Relaxed structures: MgLa2HfO6

The amount of N in MgLa2HfO6 was varied, by putting it in place of one O atom (site 3 of 3) in cells of 40 and 20 atoms. In each cell the atoms and the lattice relaxed.

MgLa2HfO6 (P21/c), relaxed in PBEsol:
{"group": "P2_1/c", "cell": {"a": 5.628, "b": 5.745, "c": 9.778, "beta": 124.87}, "sites": [["Hf", "2d", 0.5, 0, 0.5], ["La", "4e", 0.2369, 0.5449, 0.2487], ["Mg", "2a", 0, 0, 0], ["O", "4e", 0.1553, 0.7031, 0.9493], ["O", "4e", 0.243, 0.2073, 0.9461], ["O", "4e", 0.3499, 0.5322, 0.7516]]}

MgLa2HfO6 (P21/c), relaxed in r2SCAN:
{"group": "P2_1/c", "cell": {"a": 5.66, "b": 5.761, "c": 9.833, "beta": 124.91}, "sites": [["Hf", "2d", 0.5, 0, 0.5], ["La", "4e", 0.2384, 0.5419, 0.2489], ["Mg", "2a", 0, 0, 0], ["O", "4e", 0.1582, 0.7042, 0.9511], ["O", "4e", 0.2443, 0.208, 0.9484], ["O", "4e", 0.3463, 0.5295, 0.7516]]}

N substituting for O (site 3 of 3) in MgLa2HfO6 (P21/c), 4.17% N, spin-polarized, relaxed in HSE06:
40
Lattice="5.6246 5.7409 -0.0002 -5.6704 5.7858 -0.0036 -5.6085 0.0197 8.112" pbc="T T T"
Mg -0.029 5.768 0.02
Hf -2.864 8.66 0.053
O -1.178 1.715 0.4
O 3.963 4.543 0.412
O -1.689 4.577 0.444
O -1.218 7.458 0.478
O -3.373 2.703 1.992
La -0.075 3.151 2.008
O -5.098 5.592 2.034
La 2.891 6.009 2.029
O -3.421 8.463 2.042
La -0.075 8.889 2.033
O 0.554 5.591 2.066
La -2.752 6.026 2.051
O -1.143 1.661 3.56
O -1.645 4.594 3.617
O -1.159 7.447 3.629
O -1.688 10.362 3.63
Mg -2.81 2.901 4.001
Hf -5.657 5.788 4.033
Hf 0.001 5.764 4.069
Mg -2.835 8.66 4.063
O -3.975 1.204 4.482
O -4.515 4.098 4.451
O -4.006 6.958 4.485
O -4.513 9.874 4.51
La -5.543 2.656 6.097
N -2.286 3.013 6.078
La -2.917 5.516 6.077
La -8.519 5.554 6.064
O -0.574 5.946 6.06
O -6.181 5.96 6.052
La -5.543 8.386 6.095
O -2.267 8.849 6.105
O -9.615 7.023 7.632
O -3.977 6.982 7.667
O -4.466 9.84 7.69
O -4.476 4.068 7.757
Hf -8.434 2.922 8.101
Mg 0.019 5.758 8.099

N substituting for O (site 3 of 3) in MgLa2HfO6 (P21/c), 4.17% N, spin-polarized, relaxed in PBEsol:
40
Lattice="5.6093 5.721 -0.0004 -5.6474 5.7583 -0.0025 -5.5905 0.0165 8.0646" pbc="T T T"
Mg -0.024 5.745 0.017
Hf -2.844 8.622 0.045
O -1.166 1.709 0.396
O 3.954 4.534 0.412
O -1.683 4.562 0.445
O -1.199 7.428 0.474
O -3.361 2.688 1.985
La -0.07 3.139 1.993
O -5.076 5.572 2.017
O 0.555 5.572 2.047
La -2.741 6.006 2.04
La 2.882 5.989 2.017
O -3.403 8.427 2.035
La -0.068 8.855 2.023
O -1.137 1.66 3.541
O -1.642 4.575 3.602
O -1.15 7.422 3.61
O -1.68 10.321 3.61
Mg -2.798 2.883 3.983
Hf 0.004 5.739 4.046
Hf -5.632 5.763 4.011
Mg -2.822 8.623 4.043
O -4.496 4.071 4.423
O -3.955 1.194 4.452
O -3.982 6.925 4.46
O -4.495 9.824 4.482
N -2.281 2.992 6.046
La -8.482 5.528 6.028
La -2.898 5.479 6.04
O -6.155 5.927 6.025
O -0.564 5.92 6.032
La -5.526 2.641 6.06
La -5.541 8.35 6.064
O -2.25 8.817 6.063
O -3.959 6.948 7.617
O -9.579 6.982 7.592
O -4.455 9.797 7.649
O -4.464 4.048 7.71
Hf -8.407 2.905 8.05
Mg 0.02 5.736 8.051

N substituting for O (site 3 of 3) in MgLa2HfO6 (P21/c), 4.17% N, spin-polarized, relaxed in r2SCAN:
40
Lattice="5.6399 5.736 -0.0031 -5.6825 5.7776 -0.0004 -5.6265 0.0182 8.1108" pbc="T T T"
Mg -0.026 5.761 0.018
Hf -2.866 8.649 0.051
O -1.182 1.707 0.386
O 3.98 4.54 0.396
O -1.687 4.57 0.429
O -1.217 7.444 0.463
O -3.365 2.714 1.997
La -0.067 3.132 2.008
O -5.129 5.604 2.03
La -2.768 6.004 2.049
La 2.889 5.989 2.027
O -3.407 8.47 2.048
La -0.068 8.864 2.033
O 0.538 5.605 2.058
O -1.152 1.66 3.577
O -1.648 4.584 3.628
O -1.166 7.44 3.649
O -1.69 10.345 3.644
Mg -2.816 2.896 4.001
Hf -5.67 5.78 4.034
Hf 0 5.757 4.067
Mg -2.844 8.648 4.064
O -4.52 4.091 4.432
O -3.986 1.207 4.467
O -4.019 6.955 4.473
O -4.521 9.859 4.49
La -5.572 2.668 6.094
N -2.307 2.998 6.076
La -2.914 5.521 6.076
La -8.532 5.56 6.067
O -6.179 5.931 6.059
O -0.555 5.923 6.063
La -5.572 8.388 6.097
O -2.293 8.823 6.097
O -9.645 7.012 7.651
O -3.995 6.975 7.678
O -4.48 9.833 7.706
O -4.487 4.068 7.766
Hf -8.46 2.915 8.101
Mg 0.016 5.753 8.095

N substituting for O (site 3 of 3) in MgLa2HfO6 (P21/c), 8.33% N, spin-polarized, relaxed in HSE06:
20
Lattice="5.6498 -0.046 0.0017 -0.0469 5.7607 -0.0041 0.0392 -0.0059 8.1644" pbc="T T T"
Mg 5.647 -0.044 0.011
Hf 2.804 2.868 0.049
O 3.95 4.529 0.425
O 4.443 1.652 0.472
O 2.245 2.662 2.04
La 5.577 3.094 2.038
La 2.931 0.227 2.057
O 0.538 5.584 2.069
O 4.5 1.616 3.597
O 3.978 4.551 3.622
Mg 2.831 2.868 4.036
Hf 5.666 -0.042 4.077
O 1.661 1.183 4.536
O 1.121 4.084 4.499
O 5.111 0.122 6.09
La 0.137 2.608 6.139
N 3.361 2.988 6.12
La 2.72 5.49 6.107
O 1.687 1.207 7.677
O 1.168 4.042 7.802

N substituting for O (site 3 of 3) in MgLa2HfO6 (P21/c), 8.33% N, spin-polarized, relaxed in PBEsol:
20
Lattice="5.6263 -0.0372 0.0002 -0.038 5.7344 -0.0051 0.0368 -0.0073 8.1147" pbc="T T T"
Mg 5.624 -0.033 0.006
Hf 2.798 2.857 0.033
O 3.936 4.523 0.418
O 4.44 1.654 0.465
La 2.915 0.238 2.042
O 2.24 2.65 2.031
La 5.562 3.09 2.021
O 0.542 5.565 2.047
O 4.486 1.625 3.578
O 3.961 4.541 3.606
Mg 2.821 2.856 4.018
Hf 0.018 0.005 4.051
O 1.664 1.173 4.501
O 1.119 4.055 4.467
O 5.097 0.127 6.06
La 0.117 2.601 6.101
N 3.343 2.973 6.084
La 2.728 5.459 6.066
O 1.684 1.192 7.636
O 1.156 4.021 7.755

N substituting for O (site 3 of 3) in MgLa2HfO6 (P21/c), 8.33% N, spin-polarized, relaxed in r2SCAN:
20
Lattice="5.6625 -0.0425 -0.0021 -0.0435 5.7531 -0.0044 0.0337 -0.0063 8.1584" pbc="T T T"
Mg 5.66 -0.04 0.005
Hf 2.811 2.865 0.042
O 3.965 4.525 0.404
O 4.455 1.648 0.454
O 2.269 2.674 2.042
La 5.598 3.078 2.033
La 2.926 0.216 2.052
O 0.524 5.597 2.06
O 4.506 1.619 3.61
O 3.989 4.544 3.631
Mg 2.835 2.865 4.033
Hf 5.678 -0.039 4.07
O 1.662 1.187 4.516
O 1.128 4.075 4.475
O 5.141 0.107 6.089
La 0.113 2.62 6.133
N 3.35 2.971 6.113
La 2.739 5.497 6.102
O 1.681 1.205 7.688
O 1.167 4.041 7.808
